Relaxed structures: In7GaP8

In In7GaP8, one In atom in 14 (site 1 of 3) was replaced by Cd, Sn or Pb. All runs used one cell of 32 atoms, in which the atoms and the lattice relaxed.

Cd substituting for In (site 1 of 3) in In7GaP8 (Fmm2), 1 in 14, relaxed in r2SCAN:
{"group": "Amm2", "cell": {"a": 8.272, "b": 16.492, "c": 11.703}, "sites": [["Cd", "2b", 0.5, 0, 0.4988], ["Ga", "2a", 0, 0, 0.4979], ["Ga", "2b", 0.5, 0, 0.0004], ["In", "2a", 0, 0, 0.9996], ["In", "4d", 0, 0.2447, 0.4996], ["In", "4e", 0.5, 0.2467, 0.001], ["In", "8f", 0.2487, 0.1213, 0.2504], ["In", "8f", 0.2523, 0.1234, 0.7492], ["P", "4c", 0.2373, 0, 0.3834], ["P", "4c", 0.263, 0, 0.8823], ["P", "4d", 0, 0.1157, 0.6217], ["P", "4d", 0, 0.1275, 0.1226], ["P", "4e", 0.5, 0.1162, 0.1214], ["P", "4e", 0.5, 0.1268, 0.6239], ["P", "8f", 0.2501, 0.2493, 0.3733]]}

Cd substituting for In (site 1 of 3) in In7GaP8 (Fmm2), 1 in 14, relaxed in PBEsol:
{"group": "Amm2", "cell": {"a": 8.233, "b": 16.405, "c": 11.645}, "sites": [["Cd", "2b", 0.5, 0, 0.4987], ["Ga", "2a", 0, 0, 0.4975], ["Ga", "2b", 0.5, 0, 0.0002], ["In", "2a", 0, 0, 0.9995], ["In", "4d", 0, 0.2446, 0.4996], ["In", "4e", 0.5, 0.2467, 0.0012], ["In", "8f", 0.2488, 0.1212, 0.2505], ["In", "8f", 0.2524, 0.1234, 0.7491], ["P", "4c", 0.2387, 0, 0.384], ["P", "4c", 0.2627, 0, 0.8821], ["P", "4d", 0, 0.1157, 0.6219], ["P", "4d", 0, 0.1275, 0.1227], ["P", "4e", 0.5, 0.1163, 0.1216], ["P", "4e", 0.5, 0.1261, 0.6232], ["P", "8f", 0.2503, 0.2493, 0.3733]]}

Sn substituting for In (site 1 of 3) in In7GaP8 (Fmm2), 1 in 14, relaxed in r2SCAN (doubtful: the k-mesh, or the interpolation on it, may be too coarse):
{"group": "Amm2", "cell": {"a": 8.366, "b": 16.557, "c": 11.634}, "sites": [["Ga", "2a", 0, 0, 0.5046], ["Ga", "2b", 0.5, 0, 0.002], ["In", "2a", 0, 0, 0.0002], ["In", "4d", 0, 0.2462, 0.4986], ["In", "4e", 0.5, 0.2459, 0.9993], ["In", "8f", 0.2489, 0.1231, 0.2498], ["In", "8f", 0.2498, 0.1216, 0.7498], ["P", "4c", 0.2283, 0, 0.3838], ["P", "4c", 0.2632, 0, 0.8841], ["P", "4d", 0, 0.1173, 0.6221], ["P", "4d", 0, 0.127, 0.1241], ["P", "4e", 0.5, 0.1166, 0.1227], ["P", "4e", 0.5, 0.1246, 0.6226], ["P", "8f", 0.2507, 0.2495, 0.8725], ["Sn", "2b", 0.5, 0, 0.4904]]}

Sn substituting for In (site 1 of 3) in In7GaP8 (Fmm2), 1 in 14, relaxed in PBEsol (doubtful: the k-mesh, or the interpolation on it, may be too coarse):
{"group": "Amm2", "cell": {"a": 8.329, "b": 16.478, "c": 11.578}, "sites": [["Ga", "2a", 0, 0, 0.505], ["Ga", "2b", 0.5, 0, 0.0018], ["In", "2a", 0, 0, 0.0002], ["In", "4d", 0, 0.2463, 0.4984], ["In", "4e", 0.5, 0.2459, 0.9993], ["In", "8f", 0.2491, 0.1232, 0.2496], ["In", "8f", 0.2498, 0.1216, 0.7498], ["P", "4c", 0.2285, 0, 0.3834], ["P", "4c", 0.2629, 0, 0.8842], ["P", "4d", 0, 0.1175, 0.6223], ["P", "4d", 0, 0.127, 0.1241], ["P", "4e", 0.5, 0.1167, 0.1228], ["P", "4e", 0.5, 0.1248, 0.6229], ["P", "8f", 0.2507, 0.2495, 0.8725], ["Sn", "2b", 0.5, 0, 0.4905]]}

Pb substituting for In (site 1 of 3) in In7GaP8 (Fmm2), 1 in 14, relaxed in r2SCAN:
{"group": "Amm2", "cell": {"a": 8.345, "b": 16.613, "c": 11.706}, "sites": [["Ga", "2a", 0, 0, 0.5042], ["Ga", "2b", 0.5, 0, 0.0015], ["In", "2a", 0, 0, 0.9997], ["In", "4d", 0, 0.2438, 0.4987], ["In", "4e", 0.5, 0.2449, 0.0002], ["In", "8f", 0.2469, 0.1237, 0.2474], ["In", "8f", 0.2493, 0.1233, 0.7526], ["P", "4c", 0.2193, 0, 0.3759], ["P", "4c", 0.2632, 0, 0.8836], ["P", "4d", 0, 0.1164, 0.6233], ["P", "4d", 0, 0.1284, 0.12], ["P", "4e", 0.5, 0.1158, 0.1218], ["P", "4e", 0.5, 0.1314, 0.6295], ["P", "8f", 0.2501, 0.2488, 0.3738], ["Pb", "2b", 0.5, 0, 0.4935]]}

Pb substituting for In (site 1 of 3) in In7GaP8 (Fmm2), 1 in 14, relaxed in PBEsol:
{"group": "Amm2", "cell": {"a": 8.313, "b": 16.521, "c": 11.654}, "sites": [["Ga", "2a", 0, 0, 0.5068], ["Ga", "2b", 0.5, 0, 0.0016], ["In", "2a", 0, 0, 0.9998], ["In", "4d", 0, 0.2442, 0.4982], ["In", "4e", 0.5, 0.2452, 0.0007], ["In", "8f", 0.2468, 0.1239, 0.2475], ["In", "8f", 0.2497, 0.1228, 0.7523], ["P", "4c", 0.2169, 0, 0.3763], ["P", "4c", 0.2629, 0, 0.884], ["P", "4d", 0, 0.1171, 0.6239], ["P", "4d", 0, 0.1284, 0.1203], ["P", "4e", 0.5, 0.116, 0.1225], ["P", "4e", 0.5, 0.1296, 0.6282], ["P", "8f", 0.2508, 0.2492, 0.3737], ["Pb", "2b", 0.5, 0, 0.4898]]}
